Relaxed structures: Sr2TaSnO6

In Sr2TaSnO6 at 2.5 GPa, every Sr atom was replaced by Ca, Ba or Pb. Each began in the structure of Sr2TaSnO6, and the atoms and the lattice relaxed at 2.5 GPa within its symmetry.

Sr2TaSnO6 (P4/mmm), at 2.5 GPa, relaxed in PBE (Quantum ESPRESSO):
{"group": "P4/mmm", "cell": {"a": 4.1, "c": 8.267}, "sites": [["O", "2e", 0, 0.5, 0.5], ["O", "2f", 0, 0.5, 0], ["O", "2g", 0, 0, 0.2634], ["Sn", "1a", 0, 0, 0], ["Sr", "2h", 0.5, 0.5, 0.2433], ["Ta", "1b", 0, 0, 0.5]]}

Ca2TaSnO6 (P4/mmm), at 2.5 GPa, relaxed in PBE (Quantum ESPRESSO):
{"group": "P4/mmm", "cell": {"a": 4.036, "c": 8.138}, "sites": [["Ca", "2h", 0.5, 0.5, 0.2445], ["O", "2e", 0, 0.5, 0.5], ["O", "2f", 0, 0.5, 0], ["O", "2g", 0, 0, 0.2567], ["Sn", "1a", 0, 0, 0], ["Ta", "1b", 0, 0, 0.5]]}

Ba2TaSnO6 (P4/mmm), at 2.5 GPa, relaxed in PBE (Quantum ESPRESSO):
{"group": "P4/mmm", "cell": {"a": 4.161, "c": 8.455}, "sites": [["Ba", "2h", 0.5, 0.5, 0.2453], ["O", "2e", 0, 0.5, 0.5], ["O", "2f", 0, 0.5, 0], ["O", "2g", 0, 0, 0.2688], ["Sn", "1a", 0, 0, 0], ["Ta", "1b", 0, 0, 0.5]]}

Pb2TaSnO6 (P4/mmm), at 2.5 GPa, relaxed in PBE (Quantum ESPRESSO):
{"group": "P4/mmm", "cell": {"a": 4.101, "c": 8.264}, "sites": [["O", "2e", 0, 0.5, 0.5], ["O", "2f", 0, 0.5, 0], ["O", "2g", 0, 0, 0.2618], ["Pb", "2h", 0.5, 0.5, 0.242], ["Sn", "1a", 0, 0, 0], ["Ta", "1b", 0, 0, 0.5]]}
